Computed properties of Si5CSn4 (R3m)

The starting structure is that of Si (Fd-3m), with 1/10 of the Si replaced by C and 2/5 of the Si replaced by Sn in one ordered arrangement.

r2SCAN: meta-GGA DFT (VASP), gave the structure
PET-OMAD-S: machine-learned potential, relaxed for itself

Computing times, on virtual CPUs of a shared Intel Xeon server
Method | k-points | One run
r2SCAN (VASP) | 9×9×9 | 4 min on 6 CPUs
LAK (VASP) | 9×9×9 | 20 min on 1 CPU
HSE06 (VASP) | 8×8×8 | 2.3 h on 16 CPUs
PET-OMAD-S | n/a | under 1 s on 1 CPU
One run is the wall time to compute the 10-atom cell from scratch, at fixed geometry with those k-points, plus any analysis of its bands, orbitals and charges, which differs between methods. HSE06 (VASP) takes its exact exchange from every second k-point along each axis.

The formation energy's elemental references include diamond-cubic C. The density of states is a broadened average over interpolated bands, and can be 20% or more from the value at the Fermi level itself.

Formation energy (eV/atom): r2SCAN gives 0.381, PET-OMAD-S gives 0.361
Volume per atom (Å³): r2SCAN gives 23.49, PET-OMAD-S gives 23.14
Bulk modulus (GPa): PET-OMAD-S gives 70
Density of states at E_F (states/eV per atom): r2SCAN gives 0.06

It has no band gap in r2SCAN, and the states at the Fermi level are mainly Sn p and Si p. It has none in HSE06 either.

At 0 K, PET-OMAD-S finds no imaginary vibration in a supercell of 40 atoms. In r2SCAN it is unstable against its elements.

Trigonal, R3m (No. 160, hexagonal axes), with a = 4.040 Å, c = 49.860 Å
C 3a (0, 0, 0.4525)
Si 3a (0, 0, 0.0545), 3a (0, 0, 0.8499), 3a (0, 0, 0.2446), 3a (0, 0, 0.8969), 3a (0, 0, 0.6497)
Sn 3a (0, 0, 0.7016), 3a (0, 0, 0.1067), 3a (0, 0, 0.4968), 3a (0, 0, 0.2968)